Relaxed structures: Zr5TiN6

A uniaxial stress strained Zr5TiN6 along [001]. Positive strain is tensile. Indices refer to the conventional cell of the ordered crystal (C2/m). On the cubic axes of the simpler crystal in which Ti and Zr aren't told apart, [001] is of the type <110>. The atoms and the rest of the lattice relaxed, so that the only stress is the imposed one.

Zr5TiN6 (C2/m), relaxed in PBEsol (VASP):
{"group": "C2/m", "cell": {"a": 10.066, "b": 4.513, "c": 6.373, "beta": 108.39}, "sites": [["N", "2a", 0, 0, 0], ["N", "2c", 0, 0, 0.5], ["N", "4i", 0.1629, 0.5, 0.8369], ["N", "4i", 0.1636, 0.5, 0.3263], ["Ti", "2b", 0, 0.5, 0], ["Zr", "2d", 0, 0.5, 0.5], ["Zr", "4i", 0.1649, 0, 0.3294], ["Zr", "4i", 0.1668, 0, 0.8359]]}

Zr5TiN6 (C2/m), relaxed in LDA (CP2K):
{"group": "C2/m", "cell": {"a": 9.991, "b": 4.48, "c": 6.325, "beta": 108.39}, "sites": [["N", "2a", 0, 0, 0], ["N", "2c", 0, 0, 0.5], ["N", "4i", 0.1626, 0.5, 0.8372], ["N", "4i", 0.1633, 0.5, 0.3258], ["Ti", "2b", 0, 0.5, 0], ["Zr", "2d", 0, 0.5, 0.5], ["Zr", "4i", 0.1651, 0, 0.3295], ["Zr", "4i", 0.1667, 0, 0.8359]]}

Zr5TiN6 (C2/m), +1.5% uniaxial strain along [001], relaxed in PBEsol (VASP):
{"group": "C2/m", "cell": {"a": 10.023, "b": 4.506, "c": 6.469, "beta": 108.76}, "sites": [["N", "2a", 0, 0, 0], ["N", "2c", 0, 0, 0.5], ["N", "4i", 0.1632, 0.5, 0.8369], ["N", "4i", 0.1638, 0.5, 0.3266], ["Ti", "2b", 0, 0.5, 0], ["Zr", "2d", 0, 0.5, 0.5], ["Zr", "4i", 0.1647, 0, 0.3291], ["Zr", "4i", 0.167, 0, 0.8362]]}

Zr5TiN6 (C2/m), +1.5% uniaxial strain along [001], relaxed in LDA (CP2K):
{"group": "C2/m", "cell": {"a": 9.947, "b": 4.473, "c": 6.42, "beta": 108.76}, "sites": [["N", "2a", 0, 0, 0], ["N", "2c", 0, 0, 0.5], ["N", "4i", 0.1629, 0.5, 0.8372], ["N", "4i", 0.1636, 0.5, 0.326], ["Ti", "2b", 0, 0.5, 0], ["Zr", "2d", 0, 0.5, 0.5], ["Zr", "4i", 0.1649, 0, 0.3292], ["Zr", "4i", 0.1669, 0, 0.8362]]}

Zr5TiN6 (C2/m), +3% uniaxial strain along [001], relaxed in PBEsol (VASP):
{"group": "C2/m", "cell": {"a": 9.987, "b": 4.498, "c": 6.564, "beta": 109.12}, "sites": [["N", "2a", 0, 0, 0], ["N", "2c", 0, 0, 0.5], ["N", "4i", 0.1635, 0.5, 0.8367], ["N", "4i", 0.1641, 0.5, 0.327], ["Ti", "2b", 0, 0.5, 0], ["Zr", "2d", 0, 0.5, 0.5], ["Zr", "4i", 0.1644, 0, 0.3286], ["Zr", "4i", 0.1674, 0, 0.8366]]}

Zr5TiN6 (C2/m), +3% uniaxial strain along [001], relaxed in LDA (CP2K):
{"group": "C2/m", "cell": {"a": 9.91, "b": 4.465, "c": 6.515, "beta": 109.12}, "sites": [["N", "2a", 0, 0, 0], ["N", "2c", 0, 0, 0.5], ["N", "4i", 0.1633, 0.5, 0.8371], ["N", "4i", 0.1639, 0.5, 0.3264], ["Ti", "2b", 0, 0.5, 0], ["Zr", "2d", 0, 0.5, 0.5], ["Zr", "4i", 0.1646, 0, 0.3287], ["Zr", "4i", 0.1672, 0, 0.8366]]}

Zr5TiN6 (C2/m), +4.5% uniaxial strain along [001], relaxed in PBEsol (VASP):
{"group": "C2/m", "cell": {"a": 9.96, "b": 4.487, "c": 6.66, "beta": 109.47}, "sites": [["N", "2a", 0, 0, 0], ["N", "2c", 0, 0, 0.5], ["N", "4i", 0.1638, 0.5, 0.8366], ["N", "4i", 0.1645, 0.5, 0.3275], ["Ti", "2b", 0, 0.5, 0], ["Zr", "2d", 0, 0.5, 0.5], ["Zr", "4i", 0.164, 0, 0.328], ["Zr", "4i", 0.1678, 0, 0.8371]]}

Zr5TiN6 (C2/m), +4.5% uniaxial strain along [001], relaxed in LDA (CP2K):
{"group": "C2/m", "cell": {"a": 9.88, "b": 4.455, "c": 6.61, "beta": 109.47}, "sites": [["N", "2a", 0, 0, 0], ["N", "2c", 0, 0, 0.5], ["N", "4i", 0.1636, 0.5, 0.837], ["N", "4i", 0.1642, 0.5, 0.3269], ["Ti", "2b", 0, 0.5, 0], ["Zr", "2d", 0, 0.5, 0.5], ["Zr", "4i", 0.1642, 0, 0.3281], ["Zr", "4i", 0.1676, 0, 0.837]]}

Zr5TiN6 (C2/m), +4.5% uniaxial strain along [001], other dimensions held, relaxed in PBEsol (VASP):
{"group": "C2/m", "cell": {"a": 10.112, "b": 4.513, "c": 6.66, "beta": 109.15}, "sites": [["N", "2a", 0, 0, 0], ["N", "2c", 0, 0, 0.5], ["N", "4i", 0.1643, 0.5, 0.836], ["N", "4i", 0.1648, 0.5, 0.3282], ["Ti", "2b", 0, 0.5, 0], ["Zr", "2d", 0, 0.5, 0.5], ["Zr", "4i", 0.1632, 0, 0.3275], ["Zr", "4i", 0.1676, 0, 0.8372]]}

Zr5TiN6 (C2/m), +4.5% uniaxial strain along [001], other dimensions held, relaxed in LDA (CP2K):
{"group": "C2/m", "cell": {"a": 10.036, "b": 4.481, "c": 6.61, "beta": 109.16}, "sites": [["N", "2a", 0, 0, 0], ["N", "2c", 0, 0, 0.5], ["N", "4i", 0.164, 0.5, 0.8364], ["N", "4i", 0.1646, 0.5, 0.3277], ["Ti", "2b", 0, 0.5, 0], ["Zr", "2d", 0, 0.5, 0.5], ["Zr", "4i", 0.1634, 0, 0.3275], ["Zr", "4i", 0.1675, 0, 0.8371]]}
